Relaxed structures: Bi5SbSe3Te3

The amount of Co in Bi5SbSe3Te3 was varied, by putting it in place of one Bi atom (site 1 of 5) in cells of 36 and 12 atoms. In each cell the atoms and the lattice relaxed.

Bi5SbSe3Te3 (P3m1), relaxed in LDA (CP2K):
{"group": "P3m1", "cell": {"a": 4.276, "c": 22.992}, "sites": [["Bi", "1a", 0, 0, 0.1229], ["Bi", "1a", 0, 0, 0.877], ["Bi", "1b", "1/3", "2/3", 0.2801], ["Bi", "1c", "2/3", "1/3", 0.4686], ["Bi", "1c", "2/3", "1/3", 0.7203], ["Sb", "1b", "1/3", "2/3", 0.5383], ["Se", "1b", "1/3", "2/3", 0.7991], ["Se", "1c", "2/3", "1/3", 0.2035], ["Se", "1c", "2/3", "1/3", 0.9419], ["Te", "1a", 0, 0, 0.3576], ["Te", "1a", 0, 0, 0.6436], ["Te", "1b", "1/3", "2/3", 0.0471]]}

Co substituting for Bi (site 1 of 5) in Bi5SbSe3Te3 (P3m1), 6.67% Co, relaxed in r2SCAN+rVV10 (our DFT code):
{"group": "P31m", "cell": {"a": 7.381, "c": 23.812}, "sites": [["Bi", "2b", "1/3", "2/3", 0.7198], ["Bi", "3c", 0, 0.3336, 0.2795], ["Bi", "3c", 0, 0.3403, 0.5386], ["Bi", "3c", 0, 0.6668, 0.1232], ["Bi", "3c", 0, 0.6682, 0.8682], ["Co", "1a", 0, 0, 0.7247], ["Sb", "1a", 0, 0, 0.4736], ["Sb", "2b", "1/3", "2/3", 0.4683], ["Se", "1a", 0, 0, 0.2003], ["Se", "2b", "1/3", "2/3", 0.2004], ["Se", "3c", 0, 0.2817, 0.7845], ["Se", "3c", 0, 0.3332, 0.0602], ["Te", "1a", 0, 0, 0.9413], ["Te", "2b", "1/3", "2/3", 0.9429], ["Te", "3c", 0, 0.6666, 0.3541], ["Te", "3c", 0, 0.7148, 0.6574]]}

Co substituting for Bi (site 1 of 5) in Bi5SbSe3Te3 (P3m1), 6.67% Co, relaxed in rVV10 (our DFT code):
{"group": "P31m", "cell": {"a": 7.547, "c": 23.623}, "sites": [["Bi", "2b", "1/3", "2/3", 0.7195], ["Bi", "3c", 0, 0.3336, 0.2807], ["Bi", "3c", 0, 0.3387, 0.5395], ["Bi", "3c", 0, 0.6669, 0.1209], ["Bi", "3c", 0, 0.6691, 0.8707], ["Co", "1a", 0, 0, 0.723], ["Sb", "1a", 0, 0, 0.4721], ["Sb", "2b", "1/3", "2/3", 0.4679], ["Se", "1a", 0, 0, 0.1996], ["Se", "2b", "1/3", "2/3", 0.1996], ["Se", "3c", 0, 0.2796, 0.7841], ["Se", "3c", 0, 0.3338, 0.056], ["Te", "1a", 0, 0, 0.9457], ["Te", "2b", "1/3", "2/3", 0.9465], ["Te", "3c", 0, 0.6661, 0.3569], ["Te", "3c", 0, 0.7148, 0.6554]]}

Co substituting for Bi (site 1 of 5) in Bi5SbSe3Te3 (P3m1), 6.67% Co, relaxed in LDA (CP2K):
{"group": "P31m", "cell": {"a": 7.357, "c": 22.648}, "sites": [["Bi", "2b", "1/3", "2/3", 0.7207], ["Bi", "3c", 0, 0.3335, 0.2814], ["Bi", "3c", 0, 0.3377, 0.5398], ["Bi", "3c", 0, 0.6672, 0.1209], ["Bi", "3c", 0, 0.6685, 0.8707], ["Co", "1a", 0, 0, 0.7218], ["Sb", "1a", 0, 0, 0.4707], ["Sb", "2b", "1/3", "2/3", 0.4669], ["Se", "1a", 0, 0, 0.1997], ["Se", "2b", "1/3", "2/3", 0.1996], ["Se", "3c", 0, 0.2716, 0.7824], ["Se", "3c", 0, 0.335, 0.0536], ["Te", "1a", 0, 0, 0.9471], ["Te", "2b", "1/3", "2/3", 0.9492], ["Te", "3c", 0, 0.6653, 0.3597], ["Te", "3c", 0, 0.7137, 0.6541]]}
